Relaxed structures: Ti2GaC

The amount of Al in Ti2GaC was varied, by putting it in place of one Ga atom in cells of 28 and 16 atoms. In each cell the atoms and the lattice relaxed.

Ti2GaC (R3m), relaxed in WC (GPAW):
{"group": "R3m", "cell": {"a": 3.042, "c": 20.08}, "sites": [["C", "3a", 0, 0, 0.6115], ["Ga", "3a", 0, 0, 0.4438], ["Ti", "3a", 0, 0, 0.0006], ["Ti", "3a", 0, 0, 0.2204]]}

Ti2GaC (R3m), relaxed in r2SCAN+D3(BJ) (our DFT code):
{"group": "R3m", "cell": {"a": 3.042, "c": 20.072}, "sites": [["C", "3a", 0, 0, 0.6116], ["Ga", "3a", 0, 0, 0.4438], ["Ti", "3a", 0, 0, 0.0008], ["Ti", "3a", 0, 0, 0.2201]]}

Al substituting for Ga in Ti2GaC (R3m), 14.3% Al, relaxed in r2SCAN (our DFT code):
{"group": "R3", "cell": {"a": 8.089, "c": 20.266}, "sites": [["Al", "3a", 0, 0, 0.4132], ["C", "3a", 0, 0, 0.2447], ["C", "9b", 0.0479, 0.8101, 0.9121], ["C", "9b", 0.1426, 0.4285, 0.246], ["Ga", "9b", 0.0485, 0.8065, 0.08], ["Ga", "9b", 0.143, 0.4238, 0.4134], ["Ti", "3a", 0, 0, 0.6372], ["Ti", "3a", 0, 0, 0.8567], ["Ti", "9b", 0.0473, 0.8094, 0.3027], ["Ti", "9b", 0.0476, 0.8096, 0.5241], ["Ti", "9b", 0.1419, 0.4281, 0.8565], ["Ti", "9b", 0.1428, 0.4289, 0.6369]]}

Al substituting for Ga in Ti2GaC (R3m), 14.3% Al, relaxed in PBEsol (our DFT code):
{"group": "R3", "cell": {"a": 8.032, "c": 20.141}, "sites": [["Al", "3a", 0, 0, 0.0154], ["C", "3a", 0, 0, 0.1835], ["C", "9b", 0.0474, 0.2381, 0.8492], ["C", "9b", 0.1434, 0.7145, 0.183], ["Ga", "9b", 0.0512, 0.2412, 0.6818], ["Ga", "9b", 0.1405, 0.7143, 0.0152], ["Ti", "3a", 0, 0, 0.5719], ["Ti", "3a", 0, 0, 0.7916], ["Ti", "9b", 0.0472, 0.2385, 0.2387], ["Ti", "9b", 0.0473, 0.2379, 0.4585], ["Ti", "9b", 0.1426, 0.714, 0.7926], ["Ti", "9b", 0.1427, 0.7144, 0.5713]]}

Al substituting for Ga in Ti2GaC (R3m), 14.3% Al, relaxed in r2SCAN+D3(BJ) (our DFT code):
{"group": "R3", "cell": {"a": 8.045, "c": 20.142}, "sites": [["Al", "3a", 0, 0, 0.4132], ["C", "3a", 0, 0, 0.2447], ["C", "9b", 0.0479, 0.8101, 0.9121], ["C", "9b", 0.1426, 0.4285, 0.246], ["Ga", "9b", 0.0484, 0.8065, 0.08], ["Ga", "9b", 0.143, 0.424, 0.4134], ["Ti", "3a", 0, 0, 0.6376], ["Ti", "3a", 0, 0, 0.8563], ["Ti", "9b", 0.0472, 0.8093, 0.303], ["Ti", "9b", 0.0476, 0.8096, 0.5238], ["Ti", "9b", 0.1419, 0.4281, 0.8562], ["Ti", "9b", 0.1428, 0.4289, 0.6372]]}

Al substituting for Ga in Ti2GaC (R3m), 14.3% Al, relaxed in HSE06 (our DFT code):
{"group": "R3", "cell": {"a": 8.053, "c": 20.275}, "sites": [["Al", "3a", 0, 0, 0.413], ["C", "3a", 0, 0, 0.245], ["C", "9b", 0.0478, 0.8099, 0.9121], ["C", "9b", 0.1426, 0.4285, 0.2459], ["Ga", "9b", 0.0476, 0.8072, 0.0799], ["Ga", "9b", 0.1433, 0.4255, 0.4133], ["Ti", "3a", 0, 0, 0.6365], ["Ti", "3a", 0, 0, 0.8574], ["Ti", "9b", 0.0473, 0.8094, 0.3023], ["Ti", "9b", 0.0476, 0.8096, 0.5246], ["Ti", "9b", 0.1421, 0.4282, 0.8573], ["Ti", "9b", 0.1427, 0.4288, 0.6363]]}

Al substituting for Ga in Ti2GaC (R3m), 25% Al, relaxed in r2SCAN (our DFT code):
{"group": "R3m", "cell": {"a": 6.113, "c": 20.312}, "sites": [["Al", "3a", 0, 0, 0.5559], ["C", "3a", 0, 0, 0.3885], ["C", "9b", 0.1667, 0.3334, 0.7218], ["Ga", "9b", 0.1686, 0.3373, 0.8896], ["Ti", "3a", 0, 0, 0.7798], ["Ti", "3a", 0, 0, 0.9994], ["Ti", "9b", 0.0001, 0.5001, 0.0001], ["Ti", "9b", 0.0011, 0.5006, 0.7791]]}

Al substituting for Ga in Ti2GaC (R3m), 25% Al, relaxed in PBEsol (our DFT code):
{"group": "R3m", "cell": {"a": 6.071, "c": 20.184}, "sites": [["Al", "3a", 0, 0, 0.444], ["C", "3a", 0, 0, 0.6113], ["C", "9b", 0.0001, 0.5, 0.6115], ["Ga", "9b", 0.0038, 0.5019, 0.4438], ["Ti", "3a", 0, 0, 0.0007], ["Ti", "3a", 0, 0, 0.2203], ["Ti", "9b", 0.1668, 0.3337, 0.3333], ["Ti", "9b", 0.1673, 0.3346, 0.5543]]}

Al substituting for Ga in Ti2GaC (R3m), 25% Al, relaxed in WC (GPAW):
{"group": "R3m", "cell": {"a": 6.082, "c": 20.188}, "sites": [["Al", "3a", 0, 0, 0.556], ["C", "3a", 0, 0, 0.3886], ["C", "9b", 0.1667, 0.3334, 0.7219], ["Ga", "9b", 0.1683, 0.3366, 0.8895], ["Ti", "3a", 0, 0, 0.7798], ["Ti", "3a", 0, 0, 0.9993], ["Ti", "9b", 0.0002, 0.5001, 0.9999], ["Ti", "9b", 0.0011, 0.5006, 0.7792]]}

Al substituting for Ga in Ti2GaC (R3m), 25% Al, relaxed in r2SCAN+D3(BJ) (our DFT code):
{"group": "R3m", "cell": {"a": 6.08, "c": 20.188}, "sites": [["Al", "3a", 0, 0, 0.556], ["C", "3a", 0, 0, 0.3885], ["C", "9b", 0.1667, 0.3334, 0.7218], ["Ga", "9b", 0.1687, 0.3374, 0.8896], ["Ti", "3a", 0, 0, 0.7801], ["Ti", "3a", 0, 0, 0.999], ["Ti", "9b", 0.0002, 0.5001, 0.9998], ["Ti", "9b", 0.0012, 0.5006, 0.7794]]}

Al substituting for Ga in Ti2GaC (R3m), 25% Al, relaxed in HSE06 (our DFT code):
{"group": "R3m", "cell": {"a": 6.086, "c": 20.306}, "sites": [["Al", "3a", 0, 0, 0.5558], ["C", "3a", 0, 0, 0.3884], ["C", "9b", 0.1667, 0.3334, 0.7218], ["Ga", "9b", 0.1686, 0.3372, 0.8894], ["Ti", "3a", 0, 0, 0.0001], ["Ti", "3a", 0, 0, 0.7792], ["Ti", "9b", 0.0007, 0.5004, 0.7787], ["Ti", "9b", 0.1667, 0.3334, 0.3339]]}
